Relaxed structures: ZnS

Films of ZnS with (10-10) faces were cut to different thicknesses. Each has the bulk's composition, and bare surfaces. The in-plane lattice was held at the bulk's, and all atoms relaxed.

The (10-10) surface of ZnS (P63mc), 6.6 Å film, relaxed in r2SCAN (VASP):
8
Lattice="3.8043 0 0 0 6.2454 0 0 0 17.3688" pbc="T T F"
S 1.902 2.323 6.315
Zn 1.902 0.228 7.023
Zn 0 3.002 7.41
S 0 5.377 7.638
S 0 2.254 9.731
Zn 0 6.125 9.959
Zn 1.902 3.35 10.346
S 1.902 5.445 11.054

The (10-10) surface of ZnS (P63mc), 9.8 Å film, relaxed in r2SCAN (VASP):
12
Lattice="3.8043 0 0 0 6.2454 0 0 0 20.6454" pbc="T T F"
S 1.902 2.364 6.314
Zn 1.902 0.271 7.003
Zn 0 3.011 7.437
S 0 5.4 7.604
S 0 2.282 9.719
Zn 0 6.188 9.85
Zn 1.902 3.065 10.795
S 1.902 5.405 10.926
S 1.902 2.278 13.042
Zn 1.902 6.134 13.208
Zn 0 3.394 13.642
S 0 5.487 14.331

The (10-10) surface of ZnS (P63mc), 13.1 Å film, relaxed in r2SCAN (VASP):
16
Lattice="3.8043 0 0 0 6.2454 0 0 0 23.9219" pbc="T T F"
S 1.902 2.387 6.321
Zn 1.902 0.286 6.982
Zn 0 3.019 7.458
S 0 5.415 7.577
S 0 2.301 9.73
Zn 0 6.209 9.806
Zn 1.902 3.073 10.83
S 1.902 5.415 10.883
S 1.902 2.292 13.039
Zn 1.902 6.195 13.092
Zn 0 3.086 14.116
S 0 5.424 14.192
S 0 2.292 16.345
Zn 0 6.141 16.464
Zn 1.902 3.409 16.94
S 1.902 5.51 17.601
